Trigonal ZnCdGaAl3O8 from first principles

ZnCdGaAl3O8 was modelled from Zn2GaAl3O8 (R-3m; itself made from ZnAl2O4 by substitution) by replacing 50% of the Zn by Cd in an ordered pattern.

Method
Our DFT code relaxed the cell in PBEsol, with our DFT code's soft PAW datasets, plane waves to 420 eV, Gaussian smearing of 0.02 eV. That geometry also served for the hybrid HSEsol (VASP) and PBE+U (Quantum ESPRESSO; U = 6 eV on Zn 3d with atomic projectors).

Computing times, on virtual CPUs of a shared Intel Xeon (Granite Rapids) server
Method | k-points | One run
PBEsol (our DFT code) | 6×6×6 | 1.7 min on 1 CPU
PBE+U (Quantum ESPRESSO) | 6×6×6 | not given
r2SCAN (our DFT code) | 6×6×6 | 51 s on 1 CPU
HSEsol (VASP) | 3×3×3 | not given
One run is the wall time to compute the 14-atom cell from scratch, at fixed geometry with those k-points, plus any analysis of its bands, orbitals and charges, which differs between methods.

Structure
Trigonal, R3m (No. 160, hexagonal axes), with a = 5.842 Å, c = 14.538 Å
O 9b (0.0467, 0.5233, 0.2599), 3a (0, 0, 0.2643), 9b (0.1833, 0.3666, 0.0758), 3a (0, 0, 0.7302)
Al 9b (0.1673, 0.3345, 0.3332)
Cd 3a (0, 0, 0.8724)
Zn 3a (0, 0, 0.1257)
Ga 3a (0, 0, 0.5004)

Al has 6 O at 1.90 to 1.97 Å; Zn has 4 O at 1.99 to 2.01 Å; Cd has 4 O at 2.07 to 2.08 Å.

Properties
Band gap (eV): PBEsol gives 2.84, HSEsol gives 4.56, PBE+U gives 2.95
Formation energy (eV/atom): PBEsol gives −2.380
Volume per atom (Å³): PBEsol gives 10.23
Bulk modulus (GPa): PBEsol gives 188
Harmonic-mean electron mass (m_e): PBEsol gives 0.296, PBE+U gives 0.304
Harmonic-mean hole mass (m_e): PBEsol gives 0.97, PBE+U gives 1.08

In PBEsol the gap is direct; the valence edge is mainly O p.

Stability
At 0 K, PBEsol finds no imaginary vibration at the zone centre. Its PBEsol energy of mixing from Zn2GaAl3O8 and Cd2GaAl3O8 in the R-3m structure is +15 meV/atom.